Crystal record: LiGaSe2 (Ibam)

This crystal was derived from InGaTe2 (I222; itself made from InTe by substitution) by replacing Te by Se, then replacing In by Li.

The geometry is from PBEsol (GPAW, 550 eV cutoff) under symmetry constraints.

Computing times, on virtual CPUs of a shared server
Method | k-points | One run
PBEsol (GPAW) | 8×8×8 | 3.2 min on 2 CPUs
One run is the wall time to compute the 8-atom cell from scratch, at fixed geometry with those k-points, plus any analysis of its bands, orbitals and charges, which differs between methods.

The cell's proportions changed by 39% as it relaxed.

Method | Band gap (eV) | Formation energy (eV/atom) | Volume per atom (Å³)
PBEsol | 1.65 | −0.814 | 21.44

In PBEsol the gap is indirect; the valence edge is mainly Se p; the conduction edge is mainly Ga s and Se p. The machine-learned potential PET-OMat-S has no result, as it relaxes the crystal to another structure.

A sample of this composition has been made, with a cell that fits I-42d (Jomaa, 2023).

The crystal is orthorhombic (Ibam). Its primitive cell in extended XYZ format, in Å:
8
Lattice="-3.0878 4.3288 -3.2082 -3.0878 -4.3288 3.2082 3.0878 4.3288 3.2082" pbc="T T T"
Ga 0 0 3.208
Ga 0 4.329 0
Li 0 0 0
Li -3.088 0 0
Se -1.544 5.618 1.386
Se -1.544 3.039 -1.386
Se -1.544 1.29 1.822
Se -1.544 -1.29 4.594